Relaxed structures: Na2PtH6

Biaxial strain was applied to Na2PtH6 in the (001) plane. Positive strain is tensile. Indices refer to the conventional cell of the ordered crystal (Fm-3m). The atoms and the rest of the lattice relaxed, so that the only stress is the imposed one.

Na2PtH6 (Fm-3m), relaxed in PBEsol (VASP):
{"group": "Fm-3m", "cell": {"a": 7.236}, "sites": [["H", "24e", 0, 0, 0.2272], ["Na", "8c", 0.25, 0.25, 0.25], ["Pt", "4a", 0, 0, 0]]}

Na2PtH6 (Fm-3m), relaxed in rVV10 (Quantum ESPRESSO):
{"group": "Fm-3m", "cell": {"a": 7.265}, "sites": [["H", "24e", 0, 0, 0.2285], ["Na", "8c", 0.25, 0.25, 0.25], ["Pt", "4a", 0, 0, 0]]}

Na2PtH6 (Fm-3m), +1% biaxial strain in the (001) plane, relaxed in PBEsol (VASP):
{"group": "I4/mmm", "cell": {"a": 5.168, "c": 7.187}, "sites": [["H", "4e", 0, 0, 0.2288], ["H", "8h", 0.225, 0.225, 0], ["Na", "4d", 0, 0.5, 0.25], ["Pt", "2a", 0, 0, 0]]}

Na2PtH6 (Fm-3m), +1% biaxial strain in the (001) plane, relaxed in rVV10 (Quantum ESPRESSO):
{"group": "I4/mmm", "cell": {"a": 5.188, "c": 7.21}, "sites": [["H", "4e", 0, 0, 0.2303], ["H", "8h", 0.2263, 0.2263, 0], ["Na", "4d", 0, 0.5, 0.25], ["Pt", "2a", 0, 0, 0]]}

Na2PtH6 (Fm-3m), +2% biaxial strain in the (001) plane, relaxed in PBEsol (VASP):
{"group": "I4/mmm", "cell": {"a": 5.219, "c": 7.139}, "sites": [["H", "4e", 0, 0, 0.2304], ["H", "8h", 0.2228, 0.2228, 0], ["Na", "4d", 0, 0.5, 0.25], ["Pt", "2a", 0, 0, 0]]}

Na2PtH6 (Fm-3m), +2% biaxial strain in the (001) plane, relaxed in rVV10 (Quantum ESPRESSO):
{"group": "I4/mmm", "cell": {"a": 5.24, "c": 7.157}, "sites": [["H", "4e", 0, 0, 0.232], ["H", "8h", 0.2241, 0.2241, 0], ["Na", "4d", 0, 0.5, 0.25], ["Pt", "2a", 0, 0, 0]]}

Na2PtH6 (Fm-3m), +3% biaxial strain in the (001) plane, relaxed in PBEsol (VASP):
{"group": "I4/mmm", "cell": {"a": 5.27, "c": 7.092}, "sites": [["H", "4e", 0, 0, 0.2319], ["H", "8h", 0.2207, 0.2207, 0], ["Na", "4d", 0, 0.5, 0.25], ["Pt", "2a", 0, 0, 0]]}

Na2PtH6 (Fm-3m), +3% biaxial strain in the (001) plane, relaxed in rVV10 (Quantum ESPRESSO):
{"group": "I4/mmm", "cell": {"a": 5.291, "c": 7.105}, "sites": [["H", "4e", 0, 0, 0.2338], ["H", "8h", 0.222, 0.222, 0], ["Na", "4d", 0, 0.5, 0.25], ["Pt", "2a", 0, 0, 0]]}

Na2PtH6 (Fm-3m), +3% biaxial strain in the (001) plane, other dimensions held, relaxed in PBEsol (VASP):
{"group": "I4/mmm", "cell": {"a": 5.27, "c": 7.236}, "sites": [["H", "4e", 0, 0, 0.2274], ["H", "8h", 0.2207, 0.2207, 0], ["Na", "4d", 0, 0.5, 0.25], ["Pt", "2a", 0, 0, 0]]}

Na2PtH6 (Fm-3m), +3% biaxial strain in the (001) plane, other dimensions held, relaxed in rVV10 (Quantum ESPRESSO):
{"group": "I4/mmm", "cell": {"a": 5.291, "c": 7.265}, "sites": [["H", "4e", 0, 0, 0.2288], ["H", "8h", 0.2221, 0.2221, 0], ["Na", "4d", 0, 0.5, 0.25], ["Pt", "2a", 0, 0, 0]]}
